Crystal record: SrCu2GeTe4 (I-42m)

This crystal was built from CaCu2GeS4 (I-42m) by replacing Ca by Sr, then replacing S by Te.

How was it computed?
PBEsol: plane-wave DFT (VASP), gave the structure
SevenNet-l3i5: machine-learned potential, relaxed for itself
r2SCAN: meta-GGA DFT (VASP), relaxed for itself

Computing times, on virtual CPUs of a shared Intel Xeon server
Method | k-points | One run
PBEsol (VASP) | 5×5×5 | 3.9 min on 1 CPU
r2SCAN (VASP) | 5×5×5 | 4.6 min on 4 CPUs
HSE06 (VASP) | 6×6×6 | 17 min on 16 CPUs
SevenNet-l3i5 | n/a | under 1 s on 1 CPU
One run is the wall time to compute the 8-atom cell from scratch, at fixed geometry with those k-points, plus any analysis of its bands, orbitals and charges, which differs between methods. HSE06 (VASP) takes its exact exchange from every second k-point along each axis.

A machine-learned potential finds that this structure, once disturbed, distorts and gains at least 6 meV per atom. Spin-orbit coupling is left out of the properties listed below, though the crystal holds Te.

What does the calculation predict?
Band gap (eV): PBEsol gives 0.00, r2SCAN gives 0.30
Formation energy (eV/atom): PBEsol gives −0.359, SevenNet-l3i5 gives −0.426, r2SCAN gives −0.487
Volume per atom (Å³): PBEsol gives 28.02, SevenNet-l3i5 gives 29.67, r2SCAN gives 30.21
Harmonic-mean electron mass (m_e): r2SCAN gives 0.374
Harmonic-mean hole mass (m_e): r2SCAN gives 0.60
Highest TO phonon at Γ (cm⁻¹): PBEsol gives 228, SevenNet-l3i5 gives 204

It has no band gap in PBEsol.

What is known of its stability?
At 0 K, PBEsol finds a vibration that is very soft or unstable, though local-orbital PBEsol in the program SIESTA finds no imaginary vibration at the zone centre.

Where are the atoms?
Tetragonal, I-42m (No. 121), with a = 7.123 Å, c = 8.837 Å
Te 8i (0.291, 0.291, 0.173)
Sr 2a (0, 0, 0)
Cu 4d (0, 1/2, 1/4)
Ge 2b (0, 0, 1/2)

Sr has 8 Te at 3.31 to 3.57 Å; Cu has 4 Te at 2.64 Å; Ge has 4 Te at 2.60 Å.